Crystal record: Ga2BN3 (R3)

This crystal was derived from Ga2AlN3 (R3; itself made from GaN by substitution) by replacing Al by B.

Method
The geometry is from r2SCAN (VASP, 520 eV cutoff) under symmetry constraints. Single-point runs followed with G0W0@PBE (VASP). Values from PBEsol (VASP) and the machine-learned potential PET-MAD-S 1.6 follow a separate relaxation.

Computing times, on virtual CPUs of a shared Intel Xeon server
Method | k-points | One run
r2SCAN (VASP) | 7×7×7 | not given
PBEsol (VASP) | 7×7×7 | not given
r2SCAN+D3(BJ) (GPAW) | 7×7×7 | 6.7 min on 6 CPUs
HSE06 (VASP) | 4×4×4 | not given
G0W0@PBE (VASP) | 3×3×3 | not given
PET-MAD-S 1.6 | n/a | under 1 s on 1 CPU
One run is the wall time to compute the 12-atom cell from scratch, at fixed geometry with those k-points, plus any analysis of its bands, orbitals and charges, which differs between methods.

The G0W0@PBE gap is rough, as its k-mesh is coarse.

Structure
Trigonal, R3 (No. 146, hexagonal axes), with a = 5.164 Å, c = 14.680 Å
N 3a (0, 0, 0.6069), 9b (0.6214, 0.0056, 0.1327), 3a (0, 0, 0.2918), 3a (0, 0, 0.9473)
B 3a (0, 0, 0.5023), 3a (0, 0, 0.8383)
Ga 9b (0.3329, 0.3423, 1/3), 3a (0, 0, 0.1653)

Ga has 4 N at 1.85 to 2.03 Å; B has 4 N at 1.54 to 1.72 Å.

Stability
At 0 K, PET-MAD-S 1.6 finds no imaginary vibration at the zone centre.

Properties
Property | r2SCAN | G0W0@PBE | PBEsol | PET-MAD-S 1.6
Band gap (eV) | 3.01 | 3.97 | 2.58 | n/a
Formation energy (eV/atom) | −0.620 | n/a | −0.612 | −0.622
Volume per atom (Å³) | 9.42 | n/a | 9.34 | 9.35
Bulk modulus (GPa) | n/a | n/a | n/a | 238
Harmonic-mean electron mass (m_e) | 0.320 | n/a | 0.334 | n/a
Harmonic-mean hole mass (m_e) | 0.62 | n/a | 0.62 | n/a

In r2SCAN the gap is direct; the valence edge is mainly N p; the conduction edge is mainly N s and Ga s.